Relaxed structures: SnPtS2Se2

In a sheet of SnPtS2Se2, every Sn atom was replaced by Ti, Zr or Hf. Each began in the structure of SnPtS2Se2, and the atoms and the in-plane lattice relaxed within its symmetry.

A sheet of TiPtS2Se2, relaxed in r2SCAN (VASP):
6
Lattice="5.9283 0 0 0 3.5496 0 0 0 15.8537" pbc="T T F"
S 4.988 1.775 6.362
S 1.951 0 6.635
Pt 5.807 0 7.847
Ti 3.199 1.775 7.832
Se 0.915 1.775 9.226
Se 3.89 0 9.513

A sheet of TiPtS2Se2, relaxed in PBEsol (GPAW):
6
Lattice="5.8073 0 0 0 3.5088 0 0 0 15.8537" pbc="T T F"
S 4.884 1.754 6.322
S 1.919 0 6.649
Pt 5.652 0 7.834
Ti 3.17 1.754 7.85
Se 0.905 1.754 9.207
Se 3.795 0 9.554

A sheet of HfPtS2Se2, relaxed in r2SCAN (VASP):
6
Lattice="6.0893 0 0 0 3.6561 0 0 0 15.9137" pbc="T T F"
S 5.224 1.828 6.429
S 1.951 0 6.583
Hf 3.22 1.828 7.828
Pt 5.998 0 7.897
Se 0.866 1.828 9.302
Se 4.053 0 9.554

A sheet of HfPtS2Se2, relaxed in PBEsol (GPAW):
6
Lattice="5.9735 0 0 0 3.6255 0 0 0 15.9137" pbc="T T F"
S 5.139 1.813 6.374
S 1.912 0 6.606
Pt 5.843 0 7.876
Hf 3.21 1.813 7.855
Se 0.837 1.813 9.274
Se 3.966 0 9.609

A sheet of TiPtS2Se2, held on the lattice of SnPtS2Se2, relaxed in r2SCAN (VASP):
6
Lattice="6.3691 0 0 0 3.6894 0 0 0 15.9313" pbc="T T F"
S 5.376 1.845 6.598
S 2.056 0 6.707
Ti 3.318 1.845 7.776
Pt 6.321 0 7.933
Se 0.994 1.845 9.265
Se 4.227 0 9.38

A sheet of TiPtS2Se2, held on the lattice of SnPtS2Se2, relaxed in PBEsol (GPAW):
6
Lattice="6.3385 0 0 0 3.6718 0 0 0 15.9313" pbc="T T F"
S 5.349 1.836 6.54
S 2.044 0 6.776
Ti 3.371 1.836 7.807
Pt 6.251 0 7.906
Se 0.974 1.836 9.212
Se 4.196 0 9.42
